AgCuPdSn (R3m)

AgCuPdSn was modelled from AgCuNiSn (R3m; itself made from Cu3Sn by substitution) by replacing Ni by Pd.

Method
Structure relaxed by PBEsol in a DFT program. Relaxed separately: the machine-learned potential PET-OMat-S.

Computing times, on virtual CPUs of a shared Intel Xeon (Granite Rapids) server
Method | k-points | One run
PBEsol | 11×11×11 | 83 s on 6 CPUs
r2SCAN+rVV10 | 11×11×11 | 1.7 min on 6 CPUs
PET-OMat-S | n/a | under 1 s on 1 CPU
One run is the wall time to compute the 8-atom cell from scratch, at fixed geometry with those k-points, plus any analysis of its bands, orbitals and charges, which differs between methods.

A machine-learned potential finds that this structure, once disturbed, distorts and gains at least 25 meV per atom. The density of states is a broadened average over interpolated bands, and can be 20% or more from the value at the Fermi level itself.

Structure
The crystal is trigonal (R3m). Its primitive cell in POSCAR format:
AgCuPdSn
1.0
-4.475 0 0
2.2375 -3.8755 0
2.2375 1.2918 7.3468
Pd Cu Ag Sn
2 2 2 2
Direct
0.5225 0.2613 0.7838
0.7389 0.8695 0.6084
0.761 0.3805 0.1416
0.2475 0.6237 0.8712
0.4832 0.7416 0.2248
0.2493 0.1247 0.374
0.9853 0.9926 0.9779
0.0123 0.5061 0.5184

Properties
Method | Formation energy (eV/atom) | Volume per atom (Å³) | Density of states at E_F (states/eV per atom)
PBEsol | −0.161 | 15.93 | 0.33
PET-OMat-S | −0.149 | 16.78 | n/a

It has no band gap in PBEsol.

Stability
At 0 K, PET-OMat-S finds almost no stiffness against one strain.